Relaxed structures: KCdCl2Br

In KCdCl2Br, every Cl atom was replaced by F or I. Each began in the structure of KCdCl2Br, and the atoms and the lattice relaxed within its symmetry.

KCdCl2Br (P4/mmm), relaxed in vdW-DF-cx (VASP):
{"group": "P4/mmm", "cell": {"a": 5.179, "c": 5.479}, "sites": [["Br", "1c", 0.5, 0.5, 0], ["Cd", "1d", 0.5, 0.5, 0.5], ["Cl", "2e", 0, 0.5, 0.5], ["K", "1a", 0, 0, 0]]}

KCdCl2Br (P4/mmm), relaxed in SCAN+rVV10 (VASP):
{"group": "P4/mmm", "cell": {"a": 5.155, "c": 5.467}, "sites": [["Br", "1c", 0.5, 0.5, 0], ["Cd", "1d", 0.5, 0.5, 0.5], ["Cl", "2e", 0, 0.5, 0.5], ["K", "1a", 0, 0, 0]]}

KCdCl2Br (P4/mmm), relaxed in rSCAN (VASP):
{"group": "P4/mmm", "cell": {"a": 5.186, "c": 5.508}, "sites": [["Br", "1c", 0.5, 0.5, 0], ["Cd", "1d", 0.5, 0.5, 0.5], ["Cl", "2e", 0, 0.5, 0.5], ["K", "1a", 0, 0, 0]]}

KCdCl2Br (P4/mmm), relaxed in r2SCANh (our DFT code):
{"group": "P4/mmm", "cell": {"a": 5.178, "c": 5.504}, "sites": [["Br", "1c", 0.5, 0.5, 0], ["Cd", "1d", 0.5, 0.5, 0.5], ["Cl", "2e", 0, 0.5, 0.5], ["K", "1a", 0, 0, 0]]}

KCdCl2Br (P4/mmm), relaxed in LDA (CP2K):
{"group": "P4/mmm", "cell": {"a": 5.105, "c": 5.4}, "sites": [["Br", "1c", 0.5, 0.5, 0], ["Cd", "1d", 0.5, 0.5, 0.5], ["Cl", "2e", 0, 0.5, 0.5], ["K", "1a", 0, 0, 0]]}

KCdF2Br (P4/mmm), unstable to distortion according to a learned potential, relaxed in PBEsol (Quantum ESPRESSO):
{"group": "P4/mmm", "cell": {"a": 4.452, "c": 5.419}, "sites": [["Br", "1c", 0.5, 0.5, 0], ["Cd", "1d", 0.5, 0.5, 0.5], ["F", "2e", 0, 0.5, 0.5], ["K", "1a", 0, 0, 0]]}

KCdF2Br (P4/mmm), unstable to distortion according to a learned potential, relaxed in r2SCAN (our DFT code):
{"group": "P4/mmm", "cell": {"a": 4.463, "c": 5.475}, "sites": [["Br", "1c", 0.5, 0.5, 0], ["Cd", "1d", 0.5, 0.5, 0.5], ["F", "2e", 0, 0.5, 0.5], ["K", "1a", 0, 0, 0]]}

KCdF2Br (P4/mmm), unstable to distortion according to a learned potential, relaxed in vdW-DF-cx (VASP):
{"group": "P4/mmm", "cell": {"a": 4.493, "c": 5.436}, "sites": [["Br", "1c", 0.5, 0.5, 0], ["Cd", "1d", 0.5, 0.5, 0.5], ["F", "2e", 0, 0.5, 0.5], ["K", "1a", 0, 0, 0]]}

KCdF2Br (P4/mmm), unstable to distortion according to a learned potential, relaxed in SCAN+rVV10 (VASP):
{"group": "P4/mmm", "cell": {"a": 4.454, "c": 5.42}, "sites": [["Br", "1c", 0.5, 0.5, 0], ["Cd", "1d", 0.5, 0.5, 0.5], ["F", "2e", 0, 0.5, 0.5], ["K", "1a", 0, 0, 0]]}

KCdF2Br (P4/mmm), unstable to distortion according to a learned potential, relaxed in rSCAN (VASP):
{"group": "P4/mmm", "cell": {"a": 4.469, "c": 5.463}, "sites": [["Br", "1c", 0.5, 0.5, 0], ["Cd", "1d", 0.5, 0.5, 0.5], ["F", "2e", 0, 0.5, 0.5], ["K", "1a", 0, 0, 0]]}

KCdF2Br (P4/mmm), unstable to distortion according to a learned potential, relaxed in r2SCANh (our DFT code):
{"group": "P4/mmm", "cell": {"a": 4.454, "c": 5.474}, "sites": [["Br", "1c", 0.5, 0.5, 0], ["Cd", "1d", 0.5, 0.5, 0.5], ["F", "2e", 0, 0.5, 0.5], ["K", "1a", 0, 0, 0]]}

KCdF2Br (P4/mmm), unstable to distortion according to a learned potential, relaxed in LDA (CP2K):
{"group": "P4/mmm", "cell": {"a": 4.406, "c": 5.385}, "sites": [["Br", "1c", 0.5, 0.5, 0], ["Cd", "1d", 0.5, 0.5, 0.5], ["F", "2e", 0, 0.5, 0.5], ["K", "1a", 0, 0, 0]]}

KCdI2Br (P4/mmm), unstable to distortion according to a learned potential, relaxed in HSE06 (our DFT code):
{"group": "P4/mmm", "cell": {"a": 5.968, "c": 5.477}, "sites": [["Br", "1c", 0.5, 0.5, 0], ["Cd", "1d", 0.5, 0.5, 0.5], ["I", "2e", 0, 0.5, 0.5], ["K", "1a", 0, 0, 0]]}

KCdI2Br (P4/mmm), unstable to distortion according to a learned potential, relaxed in r2SCAN (our DFT code):
{"group": "P4/mmm", "cell": {"a": 5.958, "c": 5.457}, "sites": [["Br", "1c", 0.5, 0.5, 0], ["Cd", "1d", 0.5, 0.5, 0.5], ["I", "2e", 0, 0.5, 0.5], ["K", "1a", 0, 0, 0]]}

KCdI2Br (P4/mmm), unstable to distortion according to a learned potential, relaxed in vdW-DF-cx (VASP):
{"group": "P4/mmm", "cell": {"a": 5.894, "c": 5.458}, "sites": [["Br", "1c", 0.5, 0.5, 0], ["Cd", "1d", 0.5, 0.5, 0.5], ["I", "2e", 0, 0.5, 0.5], ["K", "1a", 0, 0, 0]]}

KCdI2Br (P4/mmm), unstable to distortion according to a learned potential, relaxed in SCAN+rVV10 (VASP):
{"group": "P4/mmm", "cell": {"a": 5.91, "c": 5.429}, "sites": [["Br", "1c", 0.5, 0.5, 0], ["Cd", "1d", 0.5, 0.5, 0.5], ["I", "2e", 0, 0.5, 0.5], ["K", "1a", 0, 0, 0]]}

KCdI2Br (P4/mmm), unstable to distortion according to a learned potential, relaxed in rSCAN (VASP):
{"group": "P4/mmm", "cell": {"a": 5.964, "c": 5.468}, "sites": [["Br", "1c", 0.5, 0.5, 0], ["Cd", "1d", 0.5, 0.5, 0.5], ["I", "2e", 0, 0.5, 0.5], ["K", "1a", 0, 0, 0]]}

KCdI2Br (P4/mmm), unstable to distortion according to a learned potential, relaxed in LDA (CP2K):
{"group": "P4/mmm", "cell": {"a": 5.828, "c": 5.379}, "sites": [["Br", "1c", 0.5, 0.5, 0], ["Cd", "1d", 0.5, 0.5, 0.5], ["I", "2e", 0, 0.5, 0.5], ["K", "1a", 0, 0, 0]]}
